Relaxed structures from a DFT study of Ga on Si's site in Si3N4 (P63/m)

They can include metastable forms and reference structures, such as a clean host or a free molecule. Learned potentials proposed many of the starting structures, and made any amorphous part.

A periodic cell (GaN48Si35, net moment 1 μB), relaxed in DD-RSH-CAM:
84
Lattice="3.8028 -6.5866 5.8122 -7.6055 0 5.8122 -3.8028 -6.5866 -5.8122" pbc="T T T"
N -2.796 -8.76 -2.177
N -6.242 -6.402 -2.151
N -2.398 -4.596 -2.169
N -1.062 -11.061 -0.859
Si -3.591 -9.275 -0.723
N -5.175 -8.56 -0.72
N -9.023 -6.806 -0.734
N -1.444 -6.769 -0.734
Si -6.196 -5.442 -0.715
Si -1.582 -5.049 -0.71
N -4.794 -4.435 -0.691
N -1.383 -1.964 -0.734
Ga -0.326 -10.434 0.726
N -7.604 -8.78 0.719
N -2.772 -8.774 0.729
N 0.016 -8.621 0.727
Si -6.011 -8.111 0.73
Si -8.982 -7.75 0.727
Si -1.393 -7.698 0.731
N -6.196 -6.385 0.739
N -2.406 -4.594 0.741
Si -3.995 -3.911 0.74
N -3.801 -2.197 0.729
Si -2.214 -1.51 0.725
Si -2.439 -12.037 2.203
Si -5.397 -11.658 2.155
N -3.815 -10.986 2.175
Si -3.592 -9.272 2.18
N -5.179 -8.56 2.182
N -9.02 -6.806 2.189
N -1.448 -6.772 2.193
Si -6.189 -5.438 2.185
Si 1.393 -5.417 2.173
Si -1.58 -5.053 2.193
N -7.571 -4.39 2.195
N -4.799 -4.416 2.185
N 0.009 -4.38 2.181
Si -7.395 -2.666 2.176
Si 0.205 -2.666 2.18
N -1.379 -1.961 2.182
N -1.058 -11.07 2.309
Si -9.122 -5.096 2.254
N -6.211 -11.202 3.615
Si -7.819 -10.514 3.605
N -7.61 -8.788 3.63
N -2.793 -8.759 3.633
N -0.015 -8.802 3.637
Si -6.02 -8.114 3.636
Si 1.57 -8.123 3.617
Si -1.385 -7.746 3.626
N -6.187 -6.382 3.638
N 1.365 -6.407 3.597
N -2.418 -4.599 3.637
Si -4 -3.909 3.632
N -6.595 -2.169 3.629
N -3.805 -2.199 3.626
Si -2.215 -1.526 3.641
Si -5.185 -1.168 3.616
Si -0.213 -10.522 3.658
Si -8.996 -7.757 3.654
Si -5.321 -11.684 5.007
N -3.772 -10.974 5.077
Si -3.591 -9.252 5.082
N -5.186 -8.575 5.092
N -1.416 -6.8 5.082
Si 1.365 -5.453 5.053
Si -6.208 -5.411 5.079
Si -1.592 -5.074 5.08
N -7.595 -4.38 5.086
N -4.814 -4.391 5.07
N -0.011 -4.401 5.084
Si -7.404 -2.663 5.084
N -6.108 -11.256 6.537
N -2.785 -8.764 6.537
Si -6.012 -8.05 6.534
Si -1.378 -7.747 6.532
N 1.396 -6.378 6.536
N -6.14 -6.333 6.527
N -2.43 -4.622 6.524
Si -4.006 -3.912 6.522
N -6.593 -2.161 6.537
N -5.187 -8.579 7.977
N -1.415 -6.798 7.984
N -4.81 -4.404 7.962

A periodic cell (GaN48Si35, charge +1), relaxed in HSE06:
84
Lattice="3.8028 -6.5866 5.8122 -7.6055 0 5.8122 -3.8028 -6.5866 -5.8122" pbc="T T T"
N -2.794 -8.772 -2.172
N -6.215 -6.411 -2.162
N -2.411 -4.57 -2.205
Si -1.48 -7.682 -2.126
N -1.113 -11.117 -0.829
N -1.392 -1.965 -0.752
Si -3.617 -9.309 -0.727
N -5.189 -8.579 -0.71
N -8.976 -6.815 -0.728
N -1.545 -6.698 -0.744
Si -6.188 -5.449 -0.727
Si -1.609 -4.974 -0.736
N -4.792 -4.424 -0.707
N 0.018 -8.671 0.03
Si -1.472 -7.68 0.639
Ga -0.238 -10.612 0.71
N -2.792 -8.779 0.721
Si -6.012 -8.102 0.742
Si -8.983 -7.741 0.738
N -6.176 -6.386 0.738
N -2.411 -4.574 0.739
Si -4.007 -3.908 0.738
N -3.799 -2.2 0.704
Si -2.214 -1.525 0.722
N -7.6 -8.782 0.828
N -1.37 -6.815 2.118
Si -2.454 -12.043 2.198
Si -5.41 -11.671 2.174
N -3.832 -10.994 2.17
Si -3.59 -9.297 2.188
N -5.204 -8.576 2.213
N -8.956 -6.821 2.221
Si -6.203 -5.424 2.177
Si 1.385 -5.41 2.195
Si -9.151 -5.065 2.186
Si -1.577 -5.064 2.167
N -7.569 -4.387 2.204
N -4.807 -4.416 2.184
N 0.007 -4.382 2.18
Si -7.391 -2.675 2.163
Si 0.204 -2.667 2.17
N -1.377 -1.976 2.18
N -1.102 -11.015 2.281
N -0.005 -8.803 3.514
N -6.212 -11.202 3.648
Si -0.224 -10.521 3.63
N -2.764 -8.764 3.606
Si 1.577 -8.125 3.592
Si -1.367 -7.753 3.592
N -6.188 -6.359 3.649
N 1.348 -6.417 3.593
N -2.435 -4.659 3.619
Si -4.002 -3.922 3.629
N -3.8 -2.214 3.639
N -6.607 -2.146 3.617
Si -2.215 -1.535 3.638
Si -5.174 -1.165 3.627
Si -7.82 -10.618 3.691
Si -5.909 -8.042 3.685
N -7.596 -8.743 4.251
Si -5.333 -11.674 5.096
N -3.751 -10.986 5.06
Si -3.508 -9.288 5.075
N -5.05 -8.505 5.072
N -1.403 -6.819 5.059
Si 1.311 -5.492 5.066
Si -6.225 -5.377 5.089
Si -1.619 -5.1 5.079
N -7.606 -4.358 5.09
N -4.818 -4.381 5.09
N -0.041 -4.421 5.083
Si -7.401 -2.639 5.074
N -6.104 -11.245 6.541
N -2.753 -8.778 6.54
Si -5.92 -8.033 6.453
Si -1.363 -7.745 6.531
N 1.372 -6.399 6.544
N -6.163 -6.338 6.537
N -2.45 -4.649 6.534
Si -4.004 -3.909 6.546
N -6.595 -2.15 6.536
N -5.211 -8.566 7.928
N -1.406 -6.801 7.987
N -4.811 -4.361 8.012

A periodic cell (GaN48Si35, charge +1), relaxed in DD-RSH-CAM:
84
Lattice="3.8028 -6.5866 5.8122 -7.6055 0 5.8122 -3.8028 -6.5866 -5.8122" pbc="T T T"
N -2.802 -8.76 -2.171
N -6.213 -6.43 -2.163
N -2.396 -4.604 -2.196
N -1.105 -11.028 -0.853
Si -3.604 -9.273 -0.724
N -5.185 -8.571 -0.72
N -8.99 -6.823 -0.745
N -1.437 -6.774 -0.732
Si -6.178 -5.448 -0.745
Si -1.579 -5.041 -0.738
N -4.788 -4.427 -0.709
N -1.383 -1.957 -0.743
Ga -0.221 -10.593 0.717
N -7.603 -8.781 0.739
N -2.793 -8.761 0.735
N 0.021 -8.648 0.725
Si -6.025 -8.099 0.72
Si -8.988 -7.743 0.727
Si -1.456 -7.664 0.725
N -6.191 -6.374 0.717
N -2.401 -4.602 0.726
Si -3.99 -3.923 0.732
N -3.8 -2.207 0.699
Si -2.214 -1.525 0.718
Si -2.376 -12.085 2.212
N -3.833 -10.992 2.232
Si -3.606 -9.193 2.191
N -5.198 -8.549 2.185
N -8.99 -6.817 2.195
N -1.431 -6.77 2.181
Si -6.197 -5.431 2.173
Si 1.39 -5.404 2.181
Si -9.152 -5.089 2.168
Si -1.578 -5.04 2.184
N -7.567 -4.397 2.167
N -4.791 -4.427 2.177
N 0.009 -4.375 2.202
Si -7.384 -2.688 2.173
Si 0.208 -2.66 2.176
N -1.381 -1.975 2.171
N -1.083 -11.035 2.303
N -0.001 -8.795 3.539
N -6.248 -11.225 3.631
Si -7.838 -10.513 3.623
Si -0.197 -10.527 3.64
N -2.79 -8.732 3.624
Si -6.023 -8.087 3.644
Si 1.59 -8.101 3.612
Si -9.003 -7.749 3.644
Si -1.372 -7.736 3.617
N -6.189 -6.37 3.633
N 1.351 -6.392 3.607
N -2.411 -4.615 3.641
Si -3.998 -3.924 3.625
N -6.587 -2.182 3.623
N -3.799 -2.219 3.614
Si -2.214 -1.556 3.633
Si -5.176 -1.187 3.627
N -7.608 -8.785 3.73
N -3.772 -10.985 4.906
Si -5.376 -11.696 5.064
Si -3.587 -9.252 5.064
N -5.164 -8.537 5.083
N -1.406 -6.809 5.077
Si -6.211 -5.4 5.073
Si 1.356 -5.448 5.065
Si -1.607 -5.088 5.094
N -7.596 -4.376 5.084
N -4.808 -4.397 5.07
Si -7.399 -2.659 5.079
N -0.026 -4.402 5.18
N -6.083 -11.246 6.52
N -2.785 -8.786 6.519
Si -5.92 -8.015 6.536
Si -1.379 -7.768 6.521
N 1.394 -6.382 6.542
N -6.15 -6.325 6.531
N -2.444 -4.638 6.541
Si -4.019 -3.903 6.525
N -6.594 -2.163 6.534
N -5.157 -8.536 7.981
N -1.415 -6.825 7.979
Si -1.687 -5.134 7.996
N -4.817 -4.388 7.969
